Relaxed structures: ZrN

In ZrN, every Zr atom was replaced by Nb, Mo or Ta. Each began in the structure of ZrN, and the atoms and the lattice relaxed within its symmetry.

ZrN (P63/mmc), relaxed in PBE+rVV10L (VASP):
{"group": "P6_3/mmc", "cell": {"a": 3.186, "c": 5.482}, "sites": [["N", "2a", 0, 0, 0], ["Zr", "2c", "1/3", "2/3", 0.25]]}

NbN (P63/mmc), relaxed in PBE+rVV10L (VASP):
{"group": "P6_3/mmc", "cell": {"a": 2.975, "c": 5.553}, "sites": [["N", "2a", 0, 0, 0], ["Nb", "2c", "1/3", "2/3", 0.25]]}

MoN (P63/mmc), relaxed in PBE+rVV10L (VASP):
{"group": "P6_3/mmc", "cell": {"a": 2.913, "c": 5.493}, "sites": [["Mo", "2c", "1/3", "2/3", 0.25], ["N", "2a", 0, 0, 0]]}

TaN (P63/mmc), relaxed in PBE+rVV10L (VASP):
{"group": "P6_3/mmc", "cell": {"a": 2.964, "c": 5.624}, "sites": [["N", "2a", 0, 0, 0], ["Ta", "2c", "1/3", "2/3", 0.25]]}

TaN (P63/mmc), held on the lattice of ZrN, relaxed in PBE (our DFT code):
{"group": "P6_3/mmc", "cell": {"a": 3.193, "c": 5.493}, "sites": [["N", "2a", 0, 0, 0], ["Ta", "2c", "1/3", "2/3", 0.25]]}

TaN (P63/mmc), held on the lattice of ZrN, relaxed in PBE+rVV10L (VASP):
{"group": "P6_3/mmc", "cell": {"a": 3.186, "c": 5.482}, "sites": [["N", "2a", 0, 0, 0], ["Ta", "2c", "1/3", "2/3", 0.25]]}

TaN (P63/mmc), held on the lattice of ZrN, relaxed in r2SCAN (our DFT code):
{"group": "P6_3/mmc", "cell": {"a": 3.186, "c": 5.486}, "sites": [["N", "2a", 0, 0, 0], ["Ta", "2c", "1/3", "2/3", 0.25]]}
